Monoclinic Al4As3F3 from first principles

The starting structure is that of Ga2O3 (C2/m), with Ga replaced by Al and O replaced by equal parts of As and F in one ordered arrangement.

Structure relaxed by PBE in the program VASP. Also run on that structure: the hybrid HSE06@PBE (GPAW). Relaxed separately: the machine-learned potential PET-MAD-S 1.6.

Computing times, on virtual CPUs of a shared server
Method | k-points | One run
PBE (VASP) | 6×4×6 | not given
HSE06@PBE (GPAW) | 4×2×4 | 3.7 min on 2 CPUs
PET-MAD-S 1.6 | n/a | under 1 s on 1 CPU
One run is the wall time to compute the 10-atom cell from scratch, at fixed geometry with those k-points, plus any analysis of its bands, orbitals and charges, which differs between methods.

The crystal is monoclinic (Cm). Its primitive cell in POSCAR format:
Al4As3F3
1.0
0 3.9658 0
-0.8467 0 6.9688
6.6599 -1.9829 0.7097
F Al As
3 4 3
Direct
0.5962 0.8724 0.1923
0.7514 0.2193 0.5027
0.1277 0.1049 0.2554
0.6424 0.3773 0.2847
0.3633 0.6466 0.7267
0.0897 0.8668 0.1794
0.8847 0.1763 0.7694
0.4543 0.3364 0.9085
0.1838 0.5676 0.3676
0.9067 0.8325 0.8133

At 0 K, PBE finds it unstable, with imaginary vibration at the zone centre (down to 80i cm⁻¹).

Property | Method and value
Band gap (eV) | PBE gives 1.90, HSE06@PBE gives 2.73
Formation energy (eV/atom) | PBE gives −1.543, PET-MAD-S 1.6 gives −1.734
Volume per atom (Å³) | PBE gives 18.64, PET-MAD-S 1.6 gives 17.98
Harmonic-mean electron mass (m_e) | PBE gives 0.196
Harmonic-mean hole mass (m_e) | PBE gives 0.30
Mean electronic permittivity | PBE gives 6.52
Highest TO phonon at Γ (cm⁻¹) | PBE gives 638, PET-MAD-S 1.6 gives 688

In PBE the gap is direct; the valence edge is mainly As p; the conduction edge is mainly As s and Al s.